LuScO4 (Cm)

This crystal was built from LuYO4 (Cm) by replacing Y by Sc.

Structure relaxed by PBEsol in our DFT code. Also run on that structure: the hybrid HSE06 (our DFT code). Relaxed separately: the machine-learned potential SevenNet-0 and r2SCAN (VASP).

Computing times, on virtual CPUs of a shared AMD EPYC server
Method | k-points | One run
PBEsol (our DFT code) | 11×11×6 | 51 s on 2 CPUs
r2SCAN (VASP) | 11×11×6 | not given
TM (VASP) | 11×11×6 | not given
HSE06 (our DFT code) | 10×10×6 | 5.3 min on 4 CPUs
HSE06+BSE (VASP) | 7×7×4 | not given
SevenNet-0 | n/a | under 1 s on 1 CPU
One run is the wall time to compute the 6-atom cell from scratch, at fixed geometry with those k-points, plus any analysis of its bands, orbitals and charges, which differs between methods. The time of a method with +BSE in its name includes its semilocal bands and screening, but not the run whose gap it borrows.

The crystal is monoclinic, Cm (No. 8), with a = 6.649 Å, b = 3.468 Å, c = 5.843 Å, β = 95.8°. Its sites are O 2a (0.038, 0, 0.385), 2a (0.326, 0, 0.091), 2a (0.582, 0, 0.765), 2a (0.777, 0, 0.672); Sc 2a (0.359, 0, 0.455); Lu 2a (0.002, 0, 0.002). Lu has 7 O at 2.16 to 2.32 Å; Sc has 7 O at 2.12 to 2.25 Å.

Band gap (eV): PBEsol gives 3.51, HSE06 gives 5.51, r2SCAN gives 4.00
Formation energy (eV/atom): PBEsol gives −2.983, SevenNet-0 gives −2.905, r2SCAN gives −3.196
Volume per atom (Å³): PBEsol gives 11.17, SevenNet-0 gives 11.52, r2SCAN gives 11.43
Bulk modulus (GPa): SevenNet-0 gives 118
Harmonic-mean hole mass (m_e): PBEsol gives 1.95

In PBEsol the gap is nearly direct; the valence edge is mainly O p; the conduction edge is mainly Sc d and O p.

At 0 K, SevenNet-0 finds no imaginary vibration in a supercell of 48 atoms.